Relaxed structures: TaSiP

In TaSiP, every Si atom was replaced by Ga, Ge or Pb. Each began in the structure of TaSiP, and the atoms and the lattice relaxed within its symmetry.

TaSiP (P4/nmm), relaxed in SG4 (VASP):
{"group": "P4/nmm", "origin": 2, "cell": {"a": 3.393, "c": 7.689}, "sites": [["P", "2c", 0.25, 0.25, 0.3949], ["Si", "2a", 0.25, 0.75, 0], ["Ta", "2c", 0.25, 0.25, 0.7349]]}

TaSiP (P4/nmm), relaxed in WC (GPAW):
{"group": "P4/nmm", "origin": 2, "cell": {"a": 3.411, "c": 7.706}, "sites": [["P", "2c", 0.25, 0.25, 0.3938], ["Si", "2a", 0.25, 0.75, 0], ["Ta", "2c", 0.25, 0.25, 0.7349]]}

TaSiP (P4/nmm), relaxed in HSE03 (our DFT code):
{"group": "P4/nmm", "origin": 2, "cell": {"a": 3.416, "c": 7.702}, "sites": [["P", "2c", 0.25, 0.25, 0.3936], ["Si", "2a", 0.25, 0.75, 0], ["Ta", "2c", 0.25, 0.25, 0.7348]]}

TaGaP (P4/nmm), relaxed in r2SCAN (our DFT code):
{"group": "P4/nmm", "origin": 2, "cell": {"a": 3.464, "c": 7.923}, "sites": [["Ga", "2a", 0.25, 0.75, 0], ["P", "2c", 0.25, 0.25, 0.3895], ["Ta", "2c", 0.25, 0.25, 0.7214]]}

TaGaP (P4/nmm), relaxed in PBEsol (our DFT code):
{"group": "P4/nmm", "origin": 2, "cell": {"a": 3.44, "c": 7.877}, "sites": [["Ga", "2a", 0.25, 0.75, 0], ["P", "2c", 0.25, 0.25, 0.3909], ["Ta", "2c", 0.25, 0.25, 0.7215]]}

TaGaP (P4/nmm), relaxed in WC (GPAW):
{"group": "P4/nmm", "origin": 2, "cell": {"a": 3.46, "c": 7.893}, "sites": [["Ga", "2a", 0.25, 0.75, 0], ["P", "2c", 0.25, 0.25, 0.3897], ["Ta", "2c", 0.25, 0.25, 0.7207]]}

TaGaP (P4/nmm), relaxed in r2SCAN+SOC (our DFT code):
{"group": "P4/nmm", "origin": 2, "cell": {"a": 3.463, "c": 7.921}, "sites": [["Ga", "2a", 0.25, 0.75, 0], ["P", "2c", 0.25, 0.25, 0.3895], ["Ta", "2c", 0.25, 0.25, 0.7215]]}

TaGaP (P4/nmm), relaxed in HSE06 (our DFT code):
{"group": "P4/nmm", "origin": 2, "cell": {"a": 3.454, "c": 7.927}, "sites": [["Ga", "2a", 0.25, 0.75, 0], ["P", "2c", 0.25, 0.25, 0.3911], ["Ta", "2c", 0.25, 0.25, 0.7212]]}

TaGaP (P4/nmm), relaxed in HSE03 (our DFT code):
{"group": "P4/nmm", "origin": 2, "cell": {"a": 3.458, "c": 7.931}, "sites": [["Ga", "2a", 0.25, 0.75, 0], ["P", "2c", 0.25, 0.25, 0.3908], ["Ta", "2c", 0.25, 0.25, 0.7211]]}

TaGeP (P4/nmm), relaxed in PBEsol (our DFT code):
{"group": "P4/nmm", "origin": 2, "cell": {"a": 3.478, "c": 7.737}, "sites": [["Ge", "2a", 0.25, 0.75, 0], ["P", "2c", 0.25, 0.25, 0.3942], ["Ta", "2c", 0.25, 0.25, 0.7286]]}

TaGeP (P4/nmm), relaxed in WC (GPAW):
{"group": "P4/nmm", "origin": 2, "cell": {"a": 3.492, "c": 7.753}, "sites": [["Ge", "2a", 0.25, 0.75, 0], ["P", "2c", 0.25, 0.25, 0.3938], ["Ta", "2c", 0.25, 0.25, 0.7284]]}

TaGeP (P4/nmm), relaxed in r2SCAN+SOC (our DFT code):
{"group": "P4/nmm", "origin": 2, "cell": {"a": 3.503, "c": 7.769}, "sites": [["Ge", "2a", 0.25, 0.75, 0], ["P", "2c", 0.25, 0.25, 0.3933], ["Ta", "2c", 0.25, 0.25, 0.7287]]}

TaGeP (P4/nmm), relaxed in HSE06 (our DFT code):
{"group": "P4/nmm", "origin": 2, "cell": {"a": 3.495, "c": 7.749}, "sites": [["Ge", "2a", 0.25, 0.75, 0], ["P", "2c", 0.25, 0.25, 0.3934], ["Ta", "2c", 0.25, 0.25, 0.7288]]}

TaGeP (P4/nmm), relaxed in HSE03 (our DFT code):
{"group": "P4/nmm", "origin": 2, "cell": {"a": 3.497, "c": 7.756}, "sites": [["Ge", "2a", 0.25, 0.75, 0], ["P", "2c", 0.25, 0.25, 0.3934], ["Ta", "2c", 0.25, 0.25, 0.7287]]}

TaPbP (P4/nmm), unstable to distortion according to a learned potential, relaxed in PBEsol (our DFT code):
{"group": "P4/nmm", "origin": 2, "cell": {"a": 3.862, "c": 7.982}, "sites": [["P", "2c", 0.25, 0.25, 0.3863], ["Pb", "2a", 0.25, 0.75, 0], ["Ta", "2c", 0.25, 0.25, 0.7017]]}

TaPbP (P4/nmm), unstable to distortion according to a learned potential, relaxed in SG4 (VASP):
{"group": "P4/nmm", "origin": 2, "cell": {"a": 3.854, "c": 7.969}, "sites": [["P", "2c", 0.25, 0.25, 0.386], ["Pb", "2a", 0.25, 0.75, 0], ["Ta", "2c", 0.25, 0.25, 0.7016]]}

TaPbP (P4/nmm), unstable to distortion according to a learned potential, relaxed in WC (GPAW):
{"group": "P4/nmm", "origin": 2, "cell": {"a": 3.865, "c": 7.998}, "sites": [["P", "2c", 0.25, 0.25, 0.3866], ["Pb", "2a", 0.25, 0.75, 0], ["Ta", "2c", 0.25, 0.25, 0.7021]]}

TaPbP (P4/nmm), unstable to distortion according to a learned potential, relaxed in r2SCAN+SOC (our DFT code):
{"group": "P4/nmm", "origin": 2, "cell": {"a": 3.883, "c": 8.037}, "sites": [["P", "2c", 0.25, 0.25, 0.3876], ["Pb", "2a", 0.25, 0.75, 0], ["Ta", "2c", 0.25, 0.25, 0.703]]}

TaPbP (P4/nmm), unstable to distortion according to a learned potential, relaxed in HSE06 (our DFT code):
{"group": "P4/nmm", "origin": 2, "cell": {"a": 3.86, "c": 8.025}, "sites": [["P", "2c", 0.25, 0.25, 0.3885], ["Pb", "2a", 0.25, 0.75, 0], ["Ta", "2c", 0.25, 0.25, 0.7053]]}

TaPbP (P4/nmm), unstable to distortion according to a learned potential, relaxed in HSE03 (our DFT code):
{"group": "P4/nmm", "origin": 2, "cell": {"a": 3.865, "c": 8.039}, "sites": [["P", "2c", 0.25, 0.25, 0.3884], ["Pb", "2a", 0.25, 0.75, 0], ["Ta", "2c", 0.25, 0.25, 0.7042]]}

TaPbP (P4/nmm), unstable to distortion according to a learned potential, relaxed in rev-vdW-DF2 (CP2K):
{"group": "P4/nmm", "origin": 2, "cell": {"a": 3.89, "c": 8.114}, "sites": [["P", "2c", 0.25, 0.25, 0.3869], ["Pb", "2a", 0.25, 0.75, 0], ["Ta", "2c", 0.25, 0.25, 0.699]]}

TaGaP (P4/nmm), held on the lattice of TaSiP, relaxed in r2SCAN (our DFT code):
{"group": "P4/nmm", "origin": 2, "cell": {"a": 3.425, "c": 7.714}, "sites": [["Ga", "2a", 0.25, 0.75, 0], ["P", "2c", 0.25, 0.25, 0.3883], ["Ta", "2c", 0.25, 0.25, 0.7219]]}

TaGaP (P4/nmm), held on the lattice of TaSiP, relaxed in PBEsol (our DFT code):
{"group": "P4/nmm", "origin": 2, "cell": {"a": 3.4, "c": 7.688}, "sites": [["Ga", "2a", 0.25, 0.75, 0], ["P", "2c", 0.25, 0.25, 0.3898], ["Ta", "2c", 0.25, 0.25, 0.722]]}

TaGaP (P4/nmm), held on the lattice of TaSiP, relaxed in WC (GPAW):
{"group": "P4/nmm", "origin": 2, "cell": {"a": 3.411, "c": 7.706}, "sites": [["Ga", "2a", 0.25, 0.75, 0], ["P", "2c", 0.25, 0.25, 0.3888], ["Ta", "2c", 0.25, 0.25, 0.7213]]}

TaGaP (P4/nmm), held on the lattice of TaSiP, relaxed in r2SCAN+SOC (our DFT code):
{"group": "P4/nmm", "origin": 2, "cell": {"a": 3.424, "c": 7.714}, "sites": [["Ga", "2a", 0.25, 0.75, 0], ["P", "2c", 0.25, 0.25, 0.3883], ["Ta", "2c", 0.25, 0.25, 0.722]]}

TaGaP (P4/nmm), held on the lattice of TaSiP, relaxed in HSE06 (our DFT code):
{"group": "P4/nmm", "origin": 2, "cell": {"a": 3.414, "c": 7.696}, "sites": [["Ga", "2a", 0.25, 0.75, 0], ["P", "2c", 0.25, 0.25, 0.3892], ["Ta", "2c", 0.25, 0.25, 0.722]]}

TaGaP (P4/nmm), held on the lattice of TaSiP, relaxed in HSE03 (our DFT code):
{"group": "P4/nmm", "origin": 2, "cell": {"a": 3.416, "c": 7.702}, "sites": [["Ga", "2a", 0.25, 0.75, 0], ["P", "2c", 0.25, 0.25, 0.389], ["Ta", "2c", 0.25, 0.25, 0.7218]]}
